Tetragonal Sc2MoSi2 from first principles

The starting structure is a calculated one from the Alexandria database (agm003018652).

We optimised the atoms and lattice with plane-wave r2SCAN in our DFT code, keeping the symmetry. We then ran the hybrid HSE06 (our DFT code) on the result. For comparison we relaxed it with PBEsol (our DFT code) and the machine-learned potential SevenNet-0.

Computing times, on virtual CPUs of a shared AMD EPYC server
Method | k-points | One run
r2SCAN (our DFT code) | 5×5×8 | 36 s on 1 CPU
r2SCAN (GPAW) | 5×5×8 | not given
PBEsol (our DFT code) | 5×5×8 | 21 s on 1 CPU
MS1 (VASP) | 5×5×8 | not given
r2SCAN+SOC (our DFT code) | 5×5×8 | 1.7 min on 2 CPUs
HSE06 (our DFT code) | 5×5×8 | 38 s on 4 CPUs
SevenNet-0 | n/a | under 1 s on 1 CPU
One run is the wall time to compute the 10-atom cell from scratch, at fixed geometry with those k-points, plus any analysis of its bands, orbitals and charges, which differs between methods.

HSE06 tends to make a metal's bands too wide and its moments too large, so a GGA is often nearer to measurement. The density of states is a broadened average over interpolated bands, and can be 20% or more from the value at the Fermi level itself.

Tetragonal, P4/mbm (No. 127), with a = 6.683 Å, c = 3.844 Å
Si 4h (0.128, 0.372, 1/2)
Sc 4g (0.323, 0.177, 0)
Mo 2b (0, 0, 1/2)

Formation energy (eV/atom): r2SCAN gives −0.703, PBEsol gives −0.720, SevenNet-0 gives −0.747
Volume per atom (Å³): r2SCAN gives 17.17, PBEsol gives 16.72, SevenNet-0 gives 17.24
Bulk modulus (GPa): PBEsol gives 135, SevenNet-0 gives 131
Density of states at E_F (states/eV per atom): r2SCAN gives 0.52, HSE06 gives 0.38, PBEsol gives 0.61
Shear modulus (GPa): PBEsol gives 93, SevenNet-0 gives 46
Debye temperature from elasticity (K): PBEsol gives 566, SevenNet-0 gives 408
Highest phonon at Γ (cm⁻¹): PBEsol gives 433, SevenNet-0 gives 384

It has no band gap in r2SCAN, and the states at the Fermi level are mainly Mo d and Sc d. It has none in HSE06 either.

At 0 K, PBEsol finds no imaginary vibration at the zone centre, though SevenNet-0 finds it unstable, with imaginary vibration in a supercell of 80 atoms (down to 62i cm⁻¹).